Computed properties of MnPd2 (Immm)

This crystal was derived from VPt2 (Immm) by replacing V by Mn, then replacing Pt by Pd.

Method
We optimised the atoms and lattice with plane-wave r2SCAN in our DFT code, keeping the symmetry. We then ran PBEsol+SOC (VASP) on the result. For comparison we relaxed it with the hybrid HSE06 (our DFT code) and PBEsol (our DFT code).

Computing times, on virtual CPUs of a shared AMD EPYC server
Method | k-points | One run
r2SCAN (our DFT code) | 15×15×15 | 3.5 min on 1 CPU
r2SCAN (VASP) | 15×15×15 | not given
PBEsol (our DFT code) | 15×15×15 | 92 s on 1 CPU
PBEsol+SOC (VASP) | 15×15×15 | not given
TPSS (VASP) | 15×15×15 | not given
OFR2 (VASP) | 15×15×15 | not given
HSE06 (our DFT code) | 12×12×12 | 36 s on 12 CPUs
PBEsol+DMFT (w2dynamics) | 14×14×14 | not given
One run is the wall time to compute the 3-atom cell from scratch, at fixed geometry with those k-points, plus any analysis of its bands, orbitals and charges, which differs between methods. DMFT's k-points and times are for primitive cells, which can have fewer atoms, and one run covers its bands and all the iterations of its loop.

The formation energy's elemental references include antiferromagnetic fcc Mn. The Fermi velocity is from interpolated bands, which at times puts it 10 to 20% too low. HSE06 tends to make a metal's bands too wide and its moments too large, so a GGA is often nearer to measurement. The density of states is a broadened average over interpolated bands, and can be 20% or more from the value at the Fermi level itself. Bulk MnPd2 was computed with parallel spins. At its relaxed geometry under PBEsol, the lower of two antiparallel starts ends about 170 meV per magnetic atom lower, so the moment, gap and stability given are not the ground state's.

Structure
data_MnPd2
_symmetry_space_group_name_H-M 'Immm'
_symmetry_Int_Tables_number 71
_cell_length_a 2.875
_cell_length_b 3.579
_cell_length_c 8.777
_cell_angle_alpha 90
_cell_angle_beta 90
_cell_angle_gamma 90
loop_
_atom_site_label
_atom_site_fract_x
_atom_site_fract_y
_atom_site_fract_z
Mn1 0 0 0
Pd1 0 0 0.3397

Stability
At 0 K, r2SCAN finds no imaginary vibration at the zone centre.

Properties
Property | r2SCAN | HSE06 | PBEsol | PBEsol+SOC
Formation energy (eV/atom) | −0.383 | −0.556 | −0.107 | n/a
Spin moment per atom (μB) | 1.56 | 1.62 | 1.45 | 1.49
Volume per atom (Å³) | 15.05 | 15.43 | 14.40 | n/a
Bulk modulus (GPa) | n/a | 133 | 156 | n/a
Density of states at E_F (states/eV per atom) | 0.38 | 0.27 | 0.82 | 0.71
Shear modulus (GPa) | n/a | n/a | 46 | n/a
Debye temperature from elasticity (K) | n/a | n/a | 292 | n/a
Highest phonon at Γ (cm⁻¹) | 203 | 198 | 212 | n/a
Mean Fermi velocity (10⁵ m/s) | 6.9 | n/a | 3.8 | n/a

It has no band gap in r2SCAN. It has none in HSE06 either. Dynamical mean-field theory (PBEsol+DMFT in w2dynamics; U = 6 eV and J = 0.76 eV on Mn d; U = 5.1 eV and J = 0.7 eV on Pd d) describes the paramagnet at 600 K. Such results depend on U and J. The paramagnet is a bad metal with frozen moments, and no quasiparticles at the Fermi level. It has unscreened d moments of up to 4.0 μB.